Computed properties of HfVS4 (Pc)

HfVS4 was modelled from HfTiS4 (Pc; itself made from HfO2 by substitution) by replacing Ti by V.

PBEsol: plane-wave DFT (GPAW), gave the structure
PET-OMat-S: machine-learned potential, relaxed for itself

Computing times, on virtual CPUs of a shared server
Method | k-points | One run
PBEsol (GPAW) | 5×5×5 | 2.4 min on 6 CPUs
TPSS (VASP) | 5×5×5 | not given
PET-OMat-S | n/a | under 1 s on 1 CPU
One run is the wall time to compute the 12-atom cell from scratch, at fixed geometry with those k-points, plus any analysis of its bands, orbitals and charges, which differs between methods.

The formation energy's elemental references include the S8 molecule. The spins were started parallel, and another order may lie lower.

The crystal is monoclinic (Pc). Its primitive cell in extended XYZ format, in Å:
12
Lattice="5.8537 0 -0.0327 0 6.1092 0 -0.033 0 5.8668" pbc="T T T"
S 0.423 2.174 2.061
S 0.407 3.935 4.994
S 2.599 0.015 2.909
S 2.582 6.094 5.843
S 3.351 3.143 5.843
S 3.367 2.967 2.91
S 5.274 5.386 2.208
S 5.257 0.723 5.141
V 4.206 1.139 1.383
V 4.189 4.97 4.316
Hf 1.619 4.211 1.491
Hf 1.602 1.898 4.424

Hf has 7 S at 2.43 to 2.66 Å; V has 7 S at 2.30 to 2.58 Å.

Property | Method and value
Formation energy (eV/atom) | PBEsol gives −1.073, PET-OMat-S gives −0.986
Spin moment per atom (μB) | PBEsol gives 0.17
Volume per atom (Å³) | PBEsol gives 17.48, PET-OMat-S gives 18.25
Bulk modulus (GPa) | PET-OMat-S gives 89

It has no band gap in PBEsol.

At 0 K, PET-OMat-S finds no imaginary vibration at the zone centre.